Relaxed structures: Mg2TiPb

In Mg2TiPb, a fraction x of the Ti atoms was replaced by Nb. Every composition used one cell of 12 atoms with 3 of these sites, and the atoms and the lattice relaxed.

Mg2TiPb (C2/m), relaxed in r2SCAN (our DFT code):
{"group": "C2/m", "cell": {"a": 6.08, "b": 6.083, "c": 4.442, "beta": 90.1}, "sites": [["Mg", "4f", 0.25, 0.25, 0.5], ["Pb", "2b", 0, 0.5, 0], ["Ti", "2a", 0, 0, 0]]}

Mg2TiPb (C2/m), relaxed in PBEsol (our DFT code):
{"group": "C2/m", "cell": {"a": 6.039, "b": 6.04, "c": 4.434, "beta": 90.09}, "sites": [["Mg", "4f", 0.25, 0.25, 0.5], ["Pb", "2b", 0, 0.5, 0], ["Ti", "2a", 0, 0, 0]]}

Mg2TiPb (C2/m), relaxed in LDA (VASP):
{"group": "C2/m", "cell": {"a": 5.982, "b": 5.985, "c": 4.398, "beta": 90.09}, "sites": [["Mg", "4f", 0.25, 0.25, 0.5], ["Pb", "2b", 0, 0.5, 0], ["Ti", "2a", 0, 0, 0]]}

Mg2TiPb (C2/m), relaxed in OFR2 (VASP):
{"group": "C2/m", "cell": {"a": 6.032, "b": 6.035, "c": 4.413, "beta": 90.09}, "sites": [["Mg", "4f", 0.25, 0.25, 0.5], ["Pb", "2b", 0, 0.5, 0], ["Ti", "2a", 0, 0, 0]]}

Mg2TiPb (C2/m), relaxed in r2SCAN+SOC (our DFT code):
{"group": "C2/m", "cell": {"a": 6.068, "b": 6.071, "c": 4.433, "beta": 90.11}, "sites": [["Mg", "4f", 0.25, 0.25, 0.5], ["Pb", "2b", 0, 0.5, 0], ["Ti", "2a", 0, 0, 0]]}

Mg2TiPb (C2/m), relaxed in HSE06 (our DFT code):
{"group": "C2/m", "cell": {"a": 6.056, "b": 6.063, "c": 4.446, "beta": 90.15}, "sites": [["Mg", "4f", 0.25, 0.25, 0.5], ["Pb", "2b", 0, 0.5, 0], ["Ti", "2a", 0, 0, 0]]}

Mg6Ti2NbPb3 (C2/m), relaxed in PBEsol (our DFT code):
{"group": "C2/m", "cell": {"a": 10.682, "b": 6.041, "c": 7.496, "beta": 91.65}, "sites": [["Mg", "4e", 0.25, 0.25, 0], ["Mg", "8j", 0.0826, 0.2482, 0.668], ["Nb", "2a", 0, 0, 0], ["Pb", "2b", 0, 0.5, 0], ["Pb", "4i", 0.1692, 0, 0.3367], ["Ti", "4i", 0.1643, 0.5, 0.3317]]}

Mg6Ti2NbPb3 (C2/m), relaxed in LDA (VASP):
{"group": "C2/m", "cell": {"a": 10.599, "b": 5.991, "c": 7.433, "beta": 91.74}, "sites": [["Mg", "4e", 0.25, 0.25, 0], ["Mg", "8j", 0.0825, 0.2482, 0.6678], ["Nb", "2a", 0, 0, 0], ["Pb", "2b", 0, 0.5, 0], ["Pb", "4i", 0.1695, 0, 0.3373], ["Ti", "4i", 0.1641, 0.5, 0.3313]]}

Mg6Ti2NbPb3 (C2/m), relaxed in OFR2 (VASP):
{"group": "C2/m", "cell": {"a": 10.65, "b": 6.033, "c": 7.481, "beta": 91.48}, "sites": [["Mg", "4e", 0.25, 0.25, 0], ["Mg", "8j", 0.0826, 0.2483, 0.668], ["Nb", "2a", 0, 0, 0], ["Pb", "2b", 0, 0.5, 0], ["Pb", "4i", 0.1693, 0, 0.3368], ["Ti", "4i", 0.1645, 0.5, 0.3317]]}

Mg6Ti2NbPb3 (C2/m), relaxed in r2SCAN+SOC (our DFT code):
{"group": "C2/m", "cell": {"a": 10.707, "b": 6.069, "c": 7.522, "beta": 91.43}, "sites": [["Mg", "4e", 0.25, 0.25, 0], ["Mg", "8j", 0.0825, 0.2482, 0.6681], ["Nb", "2a", 0, 0, 0], ["Pb", "2b", 0, 0.5, 0], ["Pb", "4i", 0.1695, 0, 0.337], ["Ti", "4i", 0.1645, 0.5, 0.3318]]}

Mg6Ti2NbPb3 (C2/m), relaxed in HISS (our DFT code):
{"group": "C2/m", "cell": {"a": 10.757, "b": 5.989, "c": 7.573, "beta": 90.86}, "sites": [["Mg", "4e", 0.25, 0.25, 0], ["Mg", "8j", 0.0833, 0.2478, 0.6677], ["Nb", "2a", 0, 0, 0], ["Pb", "2b", 0, 0.5, 0], ["Pb", "4i", 0.1689, 0, 0.3327], ["Ti", "4i", 0.1632, 0.5, 0.3318]]}

Mg6Ti2NbPb3 (C2/m), relaxed in HSE06 (our DFT code):
{"group": "C2/m", "cell": {"a": 10.722, "b": 6.049, "c": 7.526, "beta": 91.76}, "sites": [["Mg", "4e", 0.25, 0.25, 0], ["Mg", "8j", 0.0826, 0.2484, 0.668], ["Nb", "2a", 0, 0, 0], ["Pb", "2b", 0, 0.5, 0], ["Pb", "4i", 0.1691, 0, 0.3359], ["Ti", "4i", 0.1647, 0.5, 0.3318]]}

Mg6TiNb2Pb3 (C2/m), relaxed in PBEsol (our DFT code):
{"group": "C2/m", "cell": {"a": 10.663, "b": 6.035, "c": 7.488, "beta": 91.41}, "sites": [["Mg", "4e", 0.25, 0.25, 0], ["Mg", "8j", 0.0836, 0.248, 0.6659], ["Nb", "4i", 0.1706, 0, 0.339], ["Pb", "2a", 0, 0, 0], ["Pb", "4i", 0.1635, 0.5, 0.328], ["Ti", "2b", 0, 0.5, 0]]}

Mg6TiNb2Pb3 (C2/m), relaxed in OFR2 (VASP):
{"group": "C2/m", "cell": {"a": 10.632, "b": 6.03, "c": 7.474, "beta": 91.19}, "sites": [["Mg", "4e", 0.25, 0.25, 0], ["Mg", "8j", 0.0836, 0.2479, 0.6659], ["Nb", "4i", 0.1705, 0, 0.3396], ["Pb", "2a", 0, 0, 0], ["Pb", "4i", 0.1633, 0.5, 0.3275], ["Ti", "2b", 0, 0.5, 0]]}

Mg6TiNb2Pb3 (C2/m), relaxed in HSE06 (our DFT code):
{"group": "C2/m", "cell": {"a": 10.712, "b": 6.046, "c": 7.512, "beta": 91.54}, "sites": [["Mg", "4e", 0.25, 0.25, 0], ["Mg", "8j", 0.0839, 0.2483, 0.666], ["Nb", "4i", 0.1691, 0, 0.3383], ["Pb", "2a", 0, 0, 0], ["Pb", "4i", 0.1638, 0.5, 0.3283], ["Ti", "2b", 0, 0.5, 0]]}

Mg2NbPb (C2/m), relaxed in r2SCAN (our DFT code):
{"group": "C2/m", "cell": {"a": 6.093, "b": 6.099, "c": 4.384, "beta": 90.02}, "sites": [["Mg", "4f", 0.25, 0.25, 0.5], ["Nb", "2a", 0, 0, 0], ["Pb", "2b", 0, 0.5, 0]]}

Mg2NbPb (started in C2/m), relaxed in PBEsol (our DFT code):
{"group": "Cmmm", "cell": {"a": 6.05, "b": 6.056, "c": 4.372}, "sites": [["Mg", "4f", 0.25, 0.25, 0.5], ["Nb", "2a", 0, 0, 0], ["Pb", "2b", 0, 0.5, 0]]}

Mg2NbPb (C2/m), relaxed in LDA (VASP):
{"group": "C2/m", "cell": {"a": 6.015, "b": 6.009, "c": 4.341, "beta": 90.01}, "sites": [["Mg", "4f", 0.25, 0.25, 0.5], ["Nb", "2a", 0, 0, 0], ["Pb", "2b", 0, 0.5, 0]]}

Mg2NbPb (C2/m), relaxed in OFR2 (VASP):
{"group": "C2/m", "cell": {"a": 6.047, "b": 6.048, "c": 4.356, "beta": 90.02}, "sites": [["Mg", "4f", 0.25, 0.25, 0.5], ["Nb", "2a", 0, 0, 0], ["Pb", "2b", 0, 0.5, 0]]}

Mg2NbPb (C2/m), relaxed in r2SCAN+SOC (our DFT code):
{"group": "C2/m", "cell": {"a": 6.086, "b": 6.089, "c": 4.375, "beta": 90.04}, "sites": [["Mg", "4f", 0.25, 0.25, 0.5], ["Nb", "2a", 0, 0, 0], ["Pb", "2b", 0, 0.5, 0]]}

Mg2NbPb (C2/m), relaxed in HISS (our DFT code):
{"group": "C2/m", "cell": {"a": 6.057, "b": 6.058, "c": 4.379, "beta": 90.11}, "sites": [["Mg", "4f", 0.25, 0.25, 0.5], ["Nb", "2a", 0, 0, 0], ["Pb", "2b", 0, 0.5, 0]]}

Mg2NbPb (C2/m), relaxed in HSE06 (our DFT code):
{"group": "C2/m", "cell": {"a": 6.063, "b": 6.071, "c": 4.389, "beta": 90.06}, "sites": [["Mg", "4f", 0.25, 0.25, 0.5], ["Nb", "2a", 0, 0, 0], ["Pb", "2b", 0, 0.5, 0]]}
